Relaxed structures: SrSe

A uniaxial stress strained SrSe along [001]. Positive strain is tensile. The atoms and the rest of the lattice relaxed, so that the only stress is the imposed one.

SrSe (Fm-3m), relaxed in PBE+D3(BJ) (ABINIT):
{"group": "Fm-3m", "cell": {"a": 6.206}, "sites": [["Se", "4b", 0, 0, 0.5], ["Sr", "4a", 0, 0, 0]]}

SrSe (Fm-3m), -2.4% uniaxial strain along [001], relaxed in PBEsol (Quantum ESPRESSO):
{"group": "I4/mmm", "cell": {"a": 4.394, "c": 6.047}, "sites": [["Se", "2b", 0, 0, 0.5], ["Sr", "2a", 0, 0, 0]]}

SrSe (Fm-3m), -2.4% uniaxial strain along [001], relaxed in PBE+D3(BJ) (ABINIT):
{"group": "I4/mmm", "cell": {"a": 4.4, "c": 6.057}, "sites": [["Se", "2b", 0, 0, 0.5], ["Sr", "2a", 0, 0, 0]]}

SrSe (Fm-3m), -1.2% uniaxial strain along [001], relaxed in PBEsol (Quantum ESPRESSO):
{"group": "I4/mmm", "cell": {"a": 4.387, "c": 6.121}, "sites": [["Se", "2b", 0, 0, 0.5], ["Sr", "2a", 0, 0, 0]]}

SrSe (Fm-3m), -1.2% uniaxial strain along [001], relaxed in PBE+D3(BJ) (ABINIT):
{"group": "I4/mmm", "cell": {"a": 4.394, "c": 6.132}, "sites": [["Se", "2b", 0, 0, 0.5], ["Sr", "2a", 0, 0, 0]]}

SrSe (Fm-3m), +1.2% uniaxial strain along [001], relaxed in PBEsol (Quantum ESPRESSO):
{"group": "I4/mmm", "cell": {"a": 4.374, "c": 6.27}, "sites": [["Se", "2b", 0, 0, 0.5], ["Sr", "2a", 0, 0, 0]]}

SrSe (Fm-3m), +1.2% uniaxial strain along [001], relaxed in PBE+D3(BJ) (ABINIT):
{"group": "I4/mmm", "cell": {"a": 4.383, "c": 6.281}, "sites": [["Se", "2b", 0, 0, 0.5], ["Sr", "2a", 0, 0, 0]]}

SrSe (Fm-3m), +2.4% uniaxial strain along [001], relaxed in PBEsol (Quantum ESPRESSO):
{"group": "I4/mmm", "cell": {"a": 4.368, "c": 6.344}, "sites": [["Se", "2b", 0, 0, 0.5], ["Sr", "2a", 0, 0, 0]]}

SrSe (Fm-3m), +2.4% uniaxial strain along [001], relaxed in PBE+D3(BJ) (ABINIT):
{"group": "I4/mmm", "cell": {"a": 4.377, "c": 6.355}, "sites": [["Se", "2b", 0, 0, 0.5], ["Sr", "2a", 0, 0, 0]]}

SrSe (Fm-3m), +2.4% uniaxial strain along [001], other dimensions held, relaxed in PBEsol (Quantum ESPRESSO):
{"group": "I4/mmm", "cell": {"a": 4.381, "c": 6.344}, "sites": [["Se", "2b", 0, 0, 0.5], ["Sr", "2a", 0, 0, 0]]}

SrSe (Fm-3m), +2.4% uniaxial strain along [001], other dimensions held, relaxed in PBE+D3(BJ) (ABINIT):
{"group": "I4/mmm", "cell": {"a": 4.389, "c": 6.355}, "sites": [["Se", "2b", 0, 0, 0.5], ["Sr", "2a", 0, 0, 0]]}
